HfTa3NbC5 (R3m)

This crystal was built from TiTa3NbC5 (R3m; itself made from TaC by substitution) by replacing Ti by Hf.

Method
Structure relaxed by PBEsol in the program VASP. Relaxed separately: the machine-learned potential PET-OMat-S.

Computing times, on virtual CPUs of a shared server
Method | k-points | One run
PBEsol (VASP) | 11×11×11 | 3.3 min on 4 CPUs
PET-OMat-S | n/a | under 1 s on 1 CPU
One run is the wall time to compute the 10-atom cell from scratch, at fixed geometry with those k-points, plus any analysis of its bands, orbitals and charges, which differs between methods.

The density of states is a broadened average over interpolated bands, and can be 20% or more from the value at the Fermi level itself. The formation energy's elemental references include diamond-cubic C.

Structure
Trigonal, R3m (No. 160, hexagonal axes), with a = 3.164 Å, c = 38.727 Å
C 3a (0, 0, 0.7005), 3a (0, 0, 0.1004), 3a (0, 0, 0.4991), 3a (0, 0, 0.8983), 3a (0, 0, 0.3017)
Hf 3a (0, 0, 0.5999)
Nb 3a (0, 0, 0.3999)
Ta 3a (0, 0, 0.0015), 3a (0, 0, 0.7999), 3a (0, 0, 0.1987)

Properties
Property | PBEsol | PET-OMat-S
Formation energy (eV/atom) | −0.759 | −0.712
Volume per atom (Å³) | 11.19 | 11.50
Bulk modulus (GPa) | n/a | 288
Density of states at E_F (states/eV per atom) | 0.27 | n/a

It has no band gap in PBEsol, and the states at the Fermi level are mainly Ta d and C p.

Stability
At 0 K, PET-OMat-S finds no imaginary vibration in a supercell of 40 atoms.